Computed properties of K3RbSnGeAs4 (P1)

This crystal was built from Rb2GeAs2 (Ibam) by replacing 75% of the Rb by K in an ordered pattern, then replacing 50% of the Ge by Sn in an ordered pattern.

Method
The geometry is from HSE06 (our DFT code, 420 eV cutoff). Values from r2SCAN (our DFT code) follow a separate relaxation.

Computing times, on virtual CPUs of a shared AMD EPYC server
Method | k-points | One run
HSE06 (our DFT code) | 3×3×3 | 2.7 min on 2 CPUs
r2SCAN (our DFT code) | 5×5×5 | 4.8 min on 2 CPUs
r2SCAN+D3(BJ) (GPAW) | 5×5×5 | not given
RS-DDH (VASP) | 3×3×3 | not given
One run is the wall time to compute the 10-atom cell from scratch, at fixed geometry with those k-points, plus any analysis of its bands, orbitals and charges, which differs between methods. One run of RS-DDH (VASP) leaves out the run for its permittivity. Semilocal runs correct the energies, forces and stresses of HSE06 (our DFT code) for a coarse k-mesh, and a single run's time leaves them out.

The HSE06 k-mesh is coarse, which can put its gap about 0.05 eV off.

Properties
Property | Method and value
Band gap (eV) | HSE06 gives 1.58, r2SCAN gives 1.25
Formation energy (eV/atom) | HSE06 gives −0.465, r2SCAN gives −0.528
Volume per atom (Å³) | HSE06 gives 33.50, r2SCAN gives 33.21

In HSE06 the gap is indirect. vdW-DF2 typically makes a semiconductor's gap 1.0 eV too narrow. VdW-DF2 in the program VASP disagrees on the band gap, giving 0.39 eV. LDA in the program VASP disagrees on the band gap, giving 0.62 eV.

Stability
At 0 K, HSE06 finds no imaginary vibration at the zone centre. Its HSE06 energy of mixing from K3RbGe2As4 and K3RbSn2As4 in the Cm structure is +5 meV/atom.

Structure
data_K3RbSnGeAs4
_symmetry_space_group_name_H-M 'P1'
_symmetry_Int_Tables_number 1
_cell_length_a 6.812
_cell_length_b 7.242
_cell_length_c 8.391
_cell_angle_alpha 64.55
_cell_angle_beta 66.35
_cell_angle_gamma 89.91
loop_
_atom_site_label
_atom_site_fract_x
_atom_site_fract_y
_atom_site_fract_z
Sn1 0.7483 0.9985 0.0014
Ge1 0.2492 0.0007 0.9998
As1 0.5857 0.9319 0.7916
As2 0.3763 0.0629 0.2142
As3 0.9189 0.7188 0.1984
As4 0.1139 0.2806 0.7974
K1 0.8668 0.1951 0.2856
K2 0.1521 0.8063 0.7144
Rb1 0.6408 0.4875 0.7096
K3 0.348 0.5177 0.2875